Relaxed structures: InGa3Al4As8

In InGa3Al4As8, one As atom in 24 (site 5 of 8) was replaced by Ge or Se. All runs used one cell of 48 atoms, in which the atoms and the lattice relaxed.

InGa3Al4As8 (Cm), relaxed in r2SCAN:
{"group": "Cm", "cell": {"a": 7.011, "b": 4.048, "c": 26.582, "beta": 95.03}, "sites": [["Al", "2a", 0.0013, 0.5, 0.5037], ["Al", "2a", 0.1243, 0.5, 0.8729], ["Al", "2a", 0.1268, 0, 0.3804], ["Al", "2a", 0.373, 0, 0.1192], ["As", "2a", 0.0297, 0, 0.0893], ["As", "2a", 0.0322, 0.5, 0.5965], ["As", "2a", 0.1552, 0.5, 0.9657], ["As", "2a", 0.1578, 0, 0.4734], ["As", "2a", 0.2809, 0, 0.8429], ["As", "2a", 0.2835, 0.5, 0.3505], ["As", "2a", 0.4038, 0, 0.2113], ["As", "2a", 0.4065, 0.5, 0.7196], ["Ga", "2a", 0.25, 0, 0.75], ["Ga", "2a", 0.3757, 0.5, 0.6271], ["Ga", "2a", 0.4988, 0.5, 0.9964], ["In", "2a", 0.2503, 0.5, 0.251]]}

InGa3Al4As8 (Cm), relaxed in PBEsol:
{"group": "Cm", "cell": {"a": 7.002, "b": 4.043, "c": 26.538, "beta": 95.03}, "sites": [["Al", "2a", 0.0012, 0.5, 0.5037], ["Al", "2a", 0.1243, 0.5, 0.8729], ["Al", "2a", 0.1268, 0, 0.3803], ["Al", "2a", 0.373, 0, 0.1192], ["As", "2a", 0.0297, 0, 0.0893], ["As", "2a", 0.0322, 0.5, 0.5966], ["As", "2a", 0.1553, 0.5, 0.9658], ["As", "2a", 0.1578, 0, 0.4734], ["As", "2a", 0.2809, 0, 0.8428], ["As", "2a", 0.2834, 0.5, 0.3503], ["As", "2a", 0.4039, 0, 0.2115], ["As", "2a", 0.4065, 0.5, 0.7196], ["Ga", "2a", 0.25, 0, 0.7499], ["Ga", "2a", 0.3757, 0.5, 0.627], ["Ga", "2a", 0.4988, 0.5, 0.9964], ["In", "2a", 0.2504, 0.5, 0.2511]]}

Ge substituting for As (site 5 of 8) in InGa3Al4As8 (Cm), 1 in 24, relaxed in r2SCAN:
48
Lattice="-6.0651 -3.5017 0.0004 6.0659 -3.5031 -0.0002 2.0202 1.1664 26.5634" pbc="T T T"
Ga -2.021 -3.502 0.112
Ga 2.022 -3.502 0.108
Ga 0 0 0.108
As 0.001 -4.67 0.919
As 4.044 -4.67 0.919
As 2.022 -1.168 0.919
Al 0.001 -4.671 3.385
Al 4.043 -4.67 3.385
Al 2.022 -1.167 3.385
As -4.044 -2.335 4.174
As 0 -2.335 4.167
As 4.044 -2.335 4.173
Ga -4.044 -2.335 6.644
Ga 0 -2.335 6.635
Ga 4.044 -2.336 6.644
As -2.019 -3.501 7.439
As 2.019 -3.501 7.439
As -0.001 -0.004 7.439
Ga -2.015 -3.499 9.903
Ga 2.015 -3.499 9.902
Ga -0.001 -0.008 9.902
As 0 -4.682 10.709
As 4.033 -4.665 10.708
As 2.031 -1.162 10.709
Al 0 -4.648 13.186
Al -2.003 -1.179 13.186
Al 2.002 -1.179 13.186
As -4.044 -2.335 13.974
Ge -0.001 -2.336 13.983
As 4.043 -2.336 13.974
Al -4.044 -2.335 16.435
Al -0.001 -2.335 16.416
Al 4.043 -2.336 16.434
As -2.024 -3.504 17.257
As 2.022 -3.504 17.257
As 6.065 -3.502 17.257
In -2.031 -3.508 19.864
In 2.031 -3.508 19.864
In 6.065 -3.493 19.864
As -0.001 -4.663 20.971
As -2.016 -1.172 20.971
As 2.013 -1.173 20.97
Al 0 -4.669 23.418
Al -2.021 -1.169 23.418
Al 2.02 -1.169 23.417
As -4.045 -2.335 24.209
As -0.001 -2.335 24.214
As 4.043 -2.336 24.208

Ge substituting for As (site 5 of 8) in InGa3Al4As8 (Cm), 1 in 24, relaxed in PBEsol:
48
Lattice="-6.0557 -3.4963 0.0008 6.0566 -3.4979 -0.0004 2.0158 1.1638 26.5287" pbc="T T T"
Ga -2.017 -3.496 0.114
Ga 2.02 -3.497 0.109
Ga 0.001 0 0.109
As 0.001 -4.663 0.916
As 4.038 -4.662 0.915
As 2.019 -1.166 0.915
Al 0.001 -4.665 3.38
Al 4.036 -4.662 3.38
Al 2.019 -1.166 3.38
As -4.038 -2.331 4.172
As -0.001 -2.332 4.163
As 4.037 -2.332 4.171
Ga -4.038 -2.331 6.638
Ga -0.001 -2.332 6.627
Ga 4.037 -2.332 6.637
As -2.016 -3.496 7.431
As 2.015 -3.496 7.431
As -0.001 -0.005 7.431
Ga -2.012 -3.493 9.89
Ga 2.01 -3.493 9.89
Ga -0.001 -0.01 9.89
As -0.001 -4.677 10.695
As 4.025 -4.658 10.695
As 2.028 -1.16 10.695
Al -0.001 -4.642 13.17
Al -2.001 -1.177 13.17
Al 1.999 -1.178 13.169
As -4.039 -2.332 13.954
Ge -0.002 -2.332 13.965
As 4.036 -2.333 13.953
Al -4.039 -2.332 16.414
Al -0.002 -2.333 16.396
Al 4.036 -2.333 16.413
As -2.021 -3.498 17.238
As 2.017 -3.499 17.237
As -0.002 -0.001 17.237
In -2.03 -3.504 19.835
In 2.029 -3.505 19.835
In 6.055 -3.486 19.834
As -0.002 -4.654 20.939
As -2.012 -1.172 20.939
As 2.008 -1.172 20.938
Al -0.001 -4.662 23.386
Al -2.019 -1.167 23.386
Al 2.015 -1.168 23.385
As -4.039 -2.332 24.179
As -0.001 -2.332 24.185
As 4.036 -2.333 24.178

Se substituting for As (site 5 of 8) in InGa3Al4As8 (Cm), 1 in 24, relaxed in r2SCAN:
48
Lattice="-6.1052 -3.5248 0.001 6.1041 -3.523 -0.0005 2.032 1.1732 26.4026" pbc="T T T"
Ga -2.036 -3.525 0.117
Ga 2.034 -3.524 0.116
Ga -0.001 0 0.116
As -0.001 -4.698 0.906
As -2.035 -1.175 0.906
As 2.034 -1.175 0.905
Al -0.001 -4.698 3.367
Al -2.035 -1.175 3.367
Al 2.034 -1.175 3.366
As 0 -2.349 4.149
As 4.069 -2.349 4.149
As -4.07 -2.35 4.15
Ga -4.071 -2.35 6.613
Ga -0.002 -2.35 6.614
Ga 4.068 -2.349 6.612
As -2.037 -3.525 7.391
As 2.034 -3.524 7.391
As 6.103 -3.523 7.391
Ga -2.044 -3.529 9.839
Ga 2.041 -3.528 9.839
Ga 6.103 -3.515 9.839
As -0.002 -4.688 10.631
As -2.027 -1.181 10.631
As 2.025 -1.18 10.631
Al -0.004 -4.786 13.055
Al 3.992 -4.657 13.054
Al 2.108 -1.132 13.055
As 2.032 -5.873 13.906
Se -0.003 -2.351 13.897
As 4.068 -2.35 13.905
Al -4.071 -2.35 16.363
Al -0.002 -2.35 16.43
Al 4.069 -2.349 16.362
As -2.038 -3.526 17.138
As 2.035 -3.525 17.138
As 6.103 -3.522 17.137
In -2.036 -3.525 19.793
In 2.031 -3.524 19.794
In -0.002 -0.002 19.794
As -0.003 -4.699 20.818
As -2.036 -1.177 20.818
As 2.033 -1.175 20.817
Al -0.004 -4.7 23.274
Al -2.038 -1.177 23.274
Al 2.031 -1.177 23.273
As -4.073 -2.352 24.047
As -0.004 -2.351 24.046
As 4.066 -2.35 24.046

Se substituting for As (site 5 of 8) in InGa3Al4As8 (Cm), 1 in 24, relaxed in PBEsol:
48
Lattice="-6.099 -3.5213 0.0019 6.0974 -3.5185 -0.0009 2.027 1.1703 26.3557" pbc="T T T"
Ga -2.035 -3.521 0.119
Ga 2.032 -3.52 0.119
Ga 6.097 -3.518 0.118
As -0.001 -4.693 0.901
As -2.033 -1.174 0.901
As 2.031 -1.174 0.9
Al -0.002 -4.693 3.36
Al -2.033 -1.174 3.36
Al 2.031 -1.174 3.359
As -4.066 -2.348 4.144
As -0.001 -2.347 4.143
As 4.064 -2.346 4.142
Ga -4.067 -2.348 6.601
Ga -0.002 -2.347 6.603
Ga 4.064 -2.347 6.6
As -2.036 -3.522 7.373
As 2.032 -3.52 7.373
As 6.097 -3.518 7.372
Ga -2.044 -3.526 9.818
Ga 2.039 -3.526 9.818
Ga 6.096 -3.509 9.817
As -0.002 -4.681 10.604
As -2.023 -1.181 10.604
As 2.021 -1.18 10.603
Al -0.006 -4.774 13.031
Al 3.992 -4.656 13.03
Al 2.097 -1.135 13.029
As -4.069 -2.349 13.886
Se -0.005 -2.349 13.87
As 4.062 -2.348 13.884
Al -4.068 -2.349 16.342
Al 4.063 -2.347 16.34
Al -0.004 -2.349 16.4
As -2.038 -3.523 17.117
As 2.031 -3.521 17.116
As 6.095 -3.518 17.115
In -2.037 -3.522 19.761
In 2.025 -3.522 19.761
In -0.005 -0.005 19.761
As -0.006 -4.696 20.781
As -2.038 -1.177 20.781
As 2.028 -1.175 20.779
Al -0.008 -4.697 23.236
Al -2.04 -1.178 23.236
Al 2.025 -1.177 23.234
As -4.073 -2.352 24.007
As -0.008 -2.351 24.006
As 4.058 -2.349 24.005
